Relaxed structures: Mo3Ir

In Mo3Ir, a fraction x of the Ir atoms was replaced by Pt. Every composition used one cell of 8 atoms with 2 of these sites, and the atoms and the lattice relaxed.

Mo3Ir (Pm-3n), relaxed in r2SCAN-L (VASP):
{"group": "Pm-3n", "cell": {"a": 4.99}, "sites": [["Ir", "2a", 0, 0, 0], ["Mo", "6c", 0, 0.5, 0.25]]}

Mo6IrPt (Pm-3), relaxed in r2SCAN (VASP):
{"group": "Pm-3", "cell": {"a": 4.983}, "sites": [["Ir", "1b", 0.5, 0.5, 0.5], ["Mo", "6f", 0, 0.5, 0.2517], ["Pt", "1a", 0, 0, 0]]}

Mo6IrPt (Pm-3), relaxed in LDA (ABINIT):
{"group": "Pm-3", "cell": {"a": 4.923}, "sites": [["Ir", "1b", 0.5, 0.5, 0.5], ["Mo", "6f", 0, 0.5, 0.2514], ["Pt", "1a", 0, 0, 0]]}

Mo6IrPt (Pm-3), relaxed in r2SCAN-L (VASP):
{"group": "Pm-3", "cell": {"a": 5.001}, "sites": [["Ir", "1b", 0.5, 0.5, 0.5], ["Mo", "6f", 0, 0.5, 0.2517], ["Pt", "1a", 0, 0, 0]]}

Mo3Pt (Pm-3n), relaxed in r2SCAN-L (VASP):
{"group": "Pm-3n", "cell": {"a": 5.009}, "sites": [["Mo", "6c", 0, 0.5, 0.25], ["Pt", "2a", 0, 0, 0]]}
